WRh (Pm-3m)

This crystal was derived from WMo (Pm-3m; itself made from W by substitution) by replacing Mo by Rh.

The geometry is from PBE (GPAW, 550 eV cutoff) under symmetry constraints. Values from the machine-learned potential PET-OMat-S follow a separate relaxation.

Computing times, on virtual CPUs of a shared server
Method | k-points | One run
PBE (GPAW) | 12×12×12 | 33 s on 2 CPUs
r2SCAN (GPAW) | 12×12×12 | 3.4 min on 2 CPUs
PET-OMat-S | n/a | under 1 s on 1 CPU
One run is the wall time to compute the 2-atom cell from scratch, at fixed geometry with those k-points, plus any analysis of its bands, orbitals and charges, which differs between methods.

A machine-learned potential finds that this structure, once disturbed, distorts and gains at least 569 meV per atom. The density of states is a broadened average over interpolated bands, and can be 20% or more from the value at the Fermi level itself. The Fermi velocity is from interpolated bands, which at times puts it 10 to 20% too low.

The crystal is cubic (Pm-3m). Its primitive cell in extended XYZ format, in Å:
2
Lattice="3.134 0 0 0 3.134 0 0 0 3.134" pbc="T T T"
Rh 1.567 1.567 1.567
W 0 0 0

Formation energy (eV/atom): PBE gives 0.390, PET-OMat-S gives 0.394
Volume per atom (Å³): PBE gives 15.39, PET-OMat-S gives 15.37
Density of states at E_F (states/eV per atom): PBE gives 1.73
Mean Fermi velocity (10⁵ m/s): PBE gives 3.9

It has no band gap in PBE, and the states at the Fermi level are mainly W d and Rh d.

At 0 K, PBE finds it unstable against strain. In PBE it is unstable against its elements.